Relaxed structures: Ti2Ir3Pt3B2

Hydrostatic pressure was applied to Ti2Ir3Pt3B2. The atoms and the lattice relaxed at each pressure.

Ti2Ir3Pt3B2 (P4mm), at 3 GPa, relaxed in PBE:
{"group": "P4mm", "cell": {"a": 3.899, "c": 9.498}, "sites": [["B", "1b", 0.5, 0.5, 0.1937], ["B", "1b", 0.5, 0.5, 0.6974], ["Ir", "1b", 0.5, 0.5, 0.4902], ["Ir", "2c", 0, 0.5, 0.7836], ["Pt", "1b", 0.5, 0.5, 0.9851], ["Pt", "2c", 0, 0.5, 0.2862], ["Ti", "1a", 0, 0, 0.5139], ["Ti", "1a", 0, 0, 0.9802]]}

Ti2Ir3Pt3B2 (P4mm), at 6 GPa, relaxed in PBE:
{"group": "P4mm", "cell": {"a": 3.887, "c": 9.415}, "sites": [["B", "1b", 0.5, 0.5, 0.1935], ["B", "1b", 0.5, 0.5, 0.6973], ["Ir", "1b", 0.5, 0.5, 0.4893], ["Ir", "2c", 0, 0.5, 0.7829], ["Pt", "1b", 0.5, 0.5, 0.9842], ["Pt", "2c", 0, 0.5, 0.2849], ["Ti", "1a", 0, 0, 0.5165], ["Ti", "1a", 0, 0, 0.9836]]}

Ti2Ir3Pt3B2 (P4mm), at 12 GPa, relaxed in PBE:
{"group": "P4mm", "cell": {"a": 3.863, "c": 9.283}, "sites": [["B", "1b", 0.5, 0.5, 0.193], ["B", "1b", 0.5, 0.5, 0.6969], ["Ir", "1b", 0.5, 0.5, 0.4878], ["Ir", "2c", 0, 0.5, 0.7815], ["Pt", "1b", 0.5, 0.5, 0.9826], ["Pt", "2c", 0, 0.5, 0.283], ["Ti", "1a", 0, 0, 0.5209], ["Ti", "1a", 0, 0, 0.9899]]}
